Relaxed structures: Sr2Cu3InSn4

In Sr2Cu3InSn4, one Cu atom in 12 (5-fold site) was replaced by Li or Zn. All runs used one cell of 40 atoms, in which the atoms and the lattice relaxed.

Sr2Cu3InSn4 (P-4m2), relaxed in r2SCAN:
{"group": "P-4m2", "cell": {"a": 4.515, "c": 11.557}, "sites": [["Cu", "1a", 0, 0, 0], ["Cu", "2g", 0, 0.5, 0.3713], ["In", "1b", 0.5, 0.5, 0], ["Sn", "1c", 0.5, 0.5, 0.5], ["Sn", "1d", 0, 0, 0.5], ["Sn", "2g", 0, 0.5, 0.1483], ["Sr", "2g", 0, 0.5, 0.7412]]}

Sr2Cu3InSn4 (P-4m2), relaxed in PBEsol:
{"group": "P-4m2", "cell": {"a": 4.476, "c": 11.437}, "sites": [["Cu", "1a", 0, 0, 0], ["Cu", "2g", 0, 0.5, 0.3715], ["In", "1b", 0.5, 0.5, 0], ["Sn", "1c", 0.5, 0.5, 0.5], ["Sn", "1d", 0, 0, 0.5], ["Sn", "2g", 0, 0.5, 0.149], ["Sr", "2g", 0, 0.5, 0.7416]]}

Sr2Cu3InSn4 (P-4m2), relaxed in HSE06:
{"group": "P-4m2", "cell": {"a": 4.497, "c": 11.782}, "sites": [["Cu", "1a", 0, 0, 0], ["Cu", "2g", 0, 0.5, 0.3677], ["In", "1b", 0.5, 0.5, 0], ["Sn", "1c", 0.5, 0.5, 0.5], ["Sn", "1d", 0, 0, 0.5], ["Sn", "2g", 0, 0.5, 0.1475], ["Sr", "2g", 0, 0.5, 0.7408]]}

Sr2Cu3InSn4 (P-4m2), relaxed in HISS:
{"group": "P-4m2", "cell": {"a": 4.474, "c": 11.785}, "sites": [["Cu", "1a", 0, 0, 0], ["Cu", "2g", 0, 0.5, 0.3667], ["In", "1b", 0.5, 0.5, 0], ["Sn", "1c", 0.5, 0.5, 0.5], ["Sn", "1d", 0, 0, 0.5], ["Sn", "2g", 0, 0.5, 0.1468], ["Sr", "2g", 0, 0.5, 0.7407]]}

Li substituting for Cu (5-fold site) in Sr2Cu3InSn4 (P-4m2), 1 in 12, relaxed in r2SCAN:
40
Lattice="9.019 0 0 0 9.023 0 4.5095 -4.5115 11.6452" pbc="T T T"
Cu 4.509 -0.012 0.047
In 2.232 2.256 0.025
In 6.787 2.256 0.025
Cu 4.509 4.524 0.047
Sn 2.242 -0.011 1.73
Sn 6.776 -0.011 1.73
Sn 2.242 4.522 1.73
Sn 6.776 4.522 1.73
Sr 4.509 2.256 2.97
Sr 9.019 2.256 3.001
Sr 4.509 6.767 2.993
Sr 9.019 6.767 3.028
Cu 2.262 0.008 4.306
Cu 6.757 0.008 4.306
Cu 2.262 4.504 4.306
Cu 6.757 4.504 4.306
Sn 4.509 -0.002 5.803
Sn 9.019 0.03 5.802
Sn 2.252 2.256 5.803
Sn 6.767 2.256 5.803
Sn 4.509 4.514 5.803
Sn 9.019 4.482 5.802
Sn 2.285 6.767 5.796
Sn 6.734 6.767 5.796
Cu 4.509 -2.256 7.338
Cu 4.509 2.256 7.319
Cu 9.019 2.256 7.342
Li 9.019 -2.256 7.364
Sr 6.75 0.012 8.631
Sr 11.288 0.012 8.631
Sr 6.75 4.5 8.631
Sr 11.288 4.5 8.631
Sn 4.509 -2.256 9.92
Sn 4.509 2.256 9.91
Sn 9.019 2.256 9.928
Sn 9.019 -2.256 10.008
Cu 4.509 0 11.639
In 6.76 2.256 11.641
In 11.278 2.256 11.641
Cu 4.509 4.512 11.639

Li substituting for Cu (5-fold site) in Sr2Cu3InSn4 (P-4m2), 1 in 12, relaxed in PBEsol:
40
Lattice="8.9393 0 0 0 8.9437 0 4.4696 -4.4718 11.5214" pbc="T T T"
Cu 4.47 -0.014 0.044
In 2.209 2.236 0.023
In 6.731 2.236 0.023
Cu 4.47 4.485 0.044
Sn 2.223 -0.01 1.719
Sn 6.716 -0.01 1.719
Sn 2.223 4.482 1.719
Sn 6.716 4.482 1.719
Sr 4.47 2.236 2.934
Sr 8.939 2.236 2.968
Sr 4.47 6.708 2.96
Sr 8.939 6.708 2.986
Cu 2.241 0.008 4.263
Cu 6.698 0.008 4.263
Cu 2.241 4.464 4.263
Cu 6.698 4.464 4.263
Sn 4.47 -0.002 5.742
Sn 8.939 0.02 5.743
Sn 2.231 2.236 5.743
Sn 6.708 2.236 5.743
Sn 4.47 4.474 5.742
Sn 8.939 4.452 5.743
Sn 2.255 6.708 5.736
Sn 6.685 6.708 5.736
Cu 4.47 2.236 7.237
Cu 4.47 -2.236 7.251
Li 8.939 -2.236 7.291
Cu 8.939 2.236 7.26
Sr 6.691 0.012 8.546
Sr 11.188 0.012 8.546
Sr 6.691 4.46 8.546
Sr 11.188 4.46 8.546
Sn 4.47 -2.236 9.802
Sn 4.47 2.236 9.796
Sn 8.939 2.236 9.815
Sn 8.939 -2.236 9.891
Cu 4.47 -0.001 11.514
In 6.7 2.236 11.517
In 11.179 2.236 11.517
Cu 4.47 4.472 11.514

Li substituting for Cu (5-fold site) in Sr2Cu3InSn4 (P-4m2), 1 in 12, relaxed in HSE06:
40
Lattice="8.9923 0 0 0 8.9957 0 4.4961 -4.4978 11.8369" pbc="T T T"
Cu 4.496 -0.002 0.038
In 2.238 2.249 0.02
In 6.754 2.249 0.02
Cu 4.496 4.5 0.038
Sn 2.237 -0.009 1.75
Sn 6.756 -0.009 1.75
Sn 2.237 4.506 1.75
Sn 6.756 4.506 1.75
Sr 4.496 2.249 3.029
Sr 8.992 2.249 3.057
Sr 4.496 6.747 3.053
Sr 8.992 6.747 3.084
Cu 2.255 0.007 4.342
Cu 6.737 0.007 4.342
Cu 2.255 4.491 4.342
Cu 6.737 4.491 4.342
Sn 4.496 -0.002 5.902
Sn 8.992 0.026 5.901
Sn 2.245 2.249 5.901
Sn 6.748 2.249 5.901
Sn 4.496 4.5 5.902
Sn 8.992 4.472 5.901
Sn 2.275 6.747 5.895
Sn 6.717 6.747 5.895
Cu 4.496 -2.249 7.502
Li 8.992 -2.249 7.498
Cu 4.496 2.249 7.478
Cu 8.992 2.249 7.503
Sr 6.73 0.011 8.77
Sr 11.255 0.011 8.77
Sr 6.73 4.487 8.77
Sr 11.255 4.487 8.77
Sn 4.496 -2.249 10.1
Sn 8.992 -2.249 10.149
Sn 4.496 2.249 10.085
Sn 8.992 2.249 10.103
Cu 4.496 0.004 11.832
In 6.739 2.249 11.835
In 11.245 2.249 11.835
Cu 4.496 4.493 11.832

Li substituting for Cu (5-fold site) in Sr2Cu3InSn4 (P-4m2), 1 in 12, relaxed in HISS:
40
Lattice="8.9528 0 0 0 8.9564 0 4.4764 -4.4782 11.8369" pbc="T T T"
Cu 4.476 -0.004 0.039
In 2.227 2.239 0.022
In 6.725 2.239 0.022
Cu 4.476 4.482 0.039
Sn 2.226 -0.009 1.742
Sn 6.727 -0.009 1.742
Sn 2.226 4.487 1.742
Sn 6.727 4.487 1.742
Sr 4.476 2.239 3.027
Sr 8.953 2.239 3.058
Sr 4.476 6.717 3.051
Sr 8.953 6.717 3.088
Cu 2.245 0.007 4.332
Cu 6.708 0.007 4.332
Cu 2.245 4.471 4.332
Cu 6.708 4.471 4.332
Sn 4.476 -0.002 5.901
Sn 8.953 0.03 5.9
Sn 2.235 2.239 5.899
Sn 6.717 2.239 5.899
Sn 8.953 4.448 5.9
Sn 4.476 4.48 5.901
Sn 2.271 6.717 5.893
Sn 6.682 6.717 5.893
Cu 4.476 -2.239 7.514
Li 8.953 -2.239 7.505
Cu 4.476 2.239 7.489
Cu 8.953 2.239 7.516
Sr 6.7 0.01 8.768
Sr 11.205 0.01 8.768
Sr 6.7 4.468 8.768
Sr 11.205 4.468 8.768
Sn 4.476 -2.239 10.109
Sn 4.476 2.239 10.093
Sn 8.953 2.239 10.113
Sn 8.953 -2.239 10.161
Cu 4.476 0.005 11.832
In 6.709 2.239 11.835
In 11.197 2.239 11.835
Cu 4.476 4.473 11.832

Zn substituting for Cu (5-fold site) in Sr2Cu3InSn4 (P-4m2), 1 in 12, relaxed in r2SCAN:
40
Lattice="9.0336 0 0 0 9.0319 0 4.5168 -4.516 11.6128" pbc="T T T"
In 2.189 2.258 0.018
In 6.845 2.258 0.018
Cu 4.517 4.569 0.023
Cu 4.517 8.979 0.023
Sn 2.258 -0.004 1.722
Sn 6.775 -0.004 1.722
Sn 2.258 4.52 1.722
Sn 6.775 4.52 1.722
Sr 4.517 2.258 2.994
Sr 9.034 2.258 2.992
Sr 4.517 6.774 2.977
Sr 9.034 6.774 2.992
Cu 2.261 0.006 4.303
Cu 6.773 0.006 4.303
Cu 2.261 4.51 4.303
Cu 6.773 4.51 4.303
Sn 4.517 0.007 5.801
Sn 9.034 0.034 5.775
Sn 2.263 2.258 5.808
Sn 6.77 2.258 5.808
Sn 4.517 4.509 5.801
Sn 9.034 4.482 5.775
Sn 2.291 6.774 5.768
Sn 6.743 6.774 5.768
Cu 4.517 -2.258 7.289
Cu 4.517 2.258 7.311
Cu 9.034 2.258 7.313
Zn 9.034 -2.258 7.382
Sr 6.767 0.011 8.61
Sr 11.3 0.011 8.61
Sr 6.767 4.505 8.61
Sr 11.3 4.505 8.61
Sn 4.517 -2.258 9.854
Sn 4.517 2.258 9.895
Sn 9.034 2.258 9.888
Sn 9.034 -2.258 10.018
Cu 4.517 -4.502 11.602
Cu 4.517 -0.014 11.602
In 6.778 2.258 11.61
In 11.289 2.258 11.61

Zn substituting for Cu (5-fold site) in Sr2Cu3InSn4 (P-4m2), 1 in 12, relaxed in PBEsol:
40
Lattice="8.9574 0 0 0 8.9553 0 4.4787 -4.4776 11.4932" pbc="T T T"
In 2.159 2.239 0.021
In 6.798 2.239 0.021
Cu 4.479 4.533 0.026
Cu 4.479 8.9 0.026
Sn 2.239 -0.006 1.712
Sn 6.718 -0.006 1.712
Sn 2.239 4.483 1.712
Sn 6.718 4.483 1.712
Sr 4.479 6.716 2.941
Sr 4.479 2.239 2.956
Sr 8.957 2.239 2.957
Sr 8.957 6.716 2.952
Cu 2.242 0.007 4.26
Cu 6.715 0.007 4.26
Cu 2.242 4.47 4.26
Cu 6.715 4.47 4.26
Sn 4.479 0.009 5.741
Sn 8.957 0.029 5.714
Sn 2.245 2.239 5.748
Sn 6.713 2.239 5.748
Sn 8.957 4.448 5.714
Sn 4.479 4.469 5.741
Sn 2.266 6.716 5.707
Sn 6.691 6.716 5.707
Cu 4.479 -2.239 7.203
Cu 4.479 2.239 7.235
Cu 8.957 2.239 7.23
Zn 8.957 -2.239 7.318
Sr 6.713 0.009 8.526
Sr 11.202 0.009 8.526
Sr 6.713 4.468 8.526
Sr 11.202 4.468 8.526
Sn 4.479 -2.239 9.736
Sn 4.479 2.239 9.788
Sn 8.957 2.239 9.775
Sn 8.957 -2.239 9.927
Cu 4.479 -4.461 11.481
Cu 4.479 -0.017 11.481
In 6.724 2.239 11.488
In 11.191 2.239 11.488

Zn substituting for Cu (5-fold site) in Sr2Cu3InSn4 (P-4m2), 1 in 12, relaxed in HSE06:
40
Lattice="9.0145 0 0 0 9.0149 0 4.5072 -4.5075 11.7936" pbc="T T T"
In 2.199 2.254 0.016
In 6.815 2.254 0.016
Cu 4.507 4.545 0.013
In 2.252 6.761 -0.001
In 6.763 6.761 -0.001
Cu 4.507 8.978 0.013
Sn 2.254 -0.003 1.74
Sn 6.761 -0.003 1.74
Sn 2.254 4.51 1.74
Sn 6.761 4.51 1.74
Sr 9.014 2.254 3.045
Sr 4.507 6.761 3.029
Sr 4.507 2.254 3.053
Sr 9.014 6.761 3.052
Cu 2.259 0.008 4.336
Cu 6.755 0.008 4.336
Cu 2.259 4.5 4.336
Cu 6.755 4.5 4.336
Sn 4.507 0.007 5.897
Sn 9.014 0.036 5.864
Sn 2.259 2.254 5.901
Sn 6.755 2.254 5.901
Sn 4.507 4.501 5.897
Sn 9.014 4.472 5.864
Sn 2.29 6.761 5.858
Sn 6.724 6.761 5.858
Cu 4.507 -2.254 7.447
Zn 9.014 -2.254 7.502
Cu 4.507 2.254 7.46
Cu 9.014 2.254 7.464
Sr 6.749 0.015 8.741
Sr 11.28 0.015 8.741
Sr 6.749 4.493 8.741
Sr 11.28 4.493 8.741
Sn 4.507 -2.254 10.03
Sn 4.507 2.254 10.056
Sn 9.014 2.254 10.056
Sn 9.014 -2.254 10.152
Cu 4.507 -4.505 11.787
Cu 4.507 -0.002 11.787

Zn substituting for Cu (5-fold site) in Sr2Cu3InSn4 (P-4m2), 1 in 12, relaxed in HISS:
40
Lattice="8.9786 0 0 0 8.98 0 4.4893 -4.49 11.7827" pbc="T T T"
In 2.197 2.245 0.012
In 6.782 2.245 0.012
Cu 4.489 4.527 0.008
In 2.25 6.735 0.001
In 6.729 6.735 0.001
Cu 4.489 8.943 0.008
Sn 2.245 -0.002 1.731
Sn 6.734 -0.002 1.731
Sn 2.245 4.492 1.731
Sn 6.734 4.492 1.731
Sr 8.979 2.245 3.047
Sr 4.489 6.735 3.033
Sr 4.489 2.245 3.056
Sr 8.979 6.735 3.053
Cu 2.251 0.007 4.323
Cu 6.728 0.007 4.323
Cu 2.251 4.483 4.323
Cu 6.728 4.483 4.323
Sn 4.489 0.007 5.895
Sn 8.979 0.035 5.86
Sn 2.252 2.245 5.897
Sn 6.727 2.245 5.897
Sn 4.489 4.483 5.895
Sn 8.979 4.455 5.86
Sn 2.282 6.735 5.855
Sn 6.697 6.735 5.855
Cu 4.489 -2.245 7.452
Zn 8.979 -2.245 7.494
Cu 4.489 2.245 7.47
Cu 8.979 2.245 7.462
Sr 6.719 0.016 8.73
Sr 11.238 0.016 8.73
Sr 6.719 4.474 8.73
Sr 11.238 4.474 8.73
Sn 4.489 -2.245 10.03
Sn 8.979 2.245 10.046
Sn 8.979 -2.245 10.137
Sn 4.489 2.245 10.064
Cu 4.489 -4.483 11.777
Cu 4.489 -0.007 11.777
